La2Co3Cu3 (Pmmm)

The starting structure is that of LaPd3 (Pm-3m), with Pd replaced by equal parts of Co and Cu in one ordered arrangement.

How was it computed?
Structure relaxed by LDA in the program Quantum ESPRESSO. Relaxed separately: the machine-learned potential PET-OMat-S.

Computing times, on virtual CPUs of a shared server
Method | k-points | One run
LDA (Quantum ESPRESSO) | 9×10×4 | 5.4 min on 8 CPUs
PET-OMat-S | n/a | under 1 s on 1 CPU
One run is the wall time to compute the 8-atom cell from scratch, at fixed geometry with those k-points, plus any analysis of its bands, orbitals and charges, which differs between methods.

The properties listed below are for a state with no moment on Co.

Where are the atoms?
The crystal is orthorhombic (Pmmm). Its primitive cell in POSCAR format:
La2Co3Cu3
1.0
3.8656 0 0
0 3.6147 0
0 0 8.3069
Co Cu La
3 3 2
Direct
0 0.5 0
0.5 0.5 0.7317
0.5 0.5 0.2683
0.5 0 0
0 0.5 0.5
0.5 0 0.5
0 0 0.7617
0 0 0.2383

What does the calculation predict?
Method | Formation energy (eV/atom) | Volume per atom (Å³) | Bulk modulus (GPa)
LDA | 0.237 | 14.51 | n/a
PET-OMat-S | 0.208 | 15.98 | 88

It has no band gap in LDA, and the states at the Fermi level are mainly Co d. In VASP, LDA gives a formation energy of 0.188 eV/atom.

What is known of its stability?
At 0 K, PET-OMat-S finds a vibration that is very soft or unstable. In LDA it is unstable against its elements.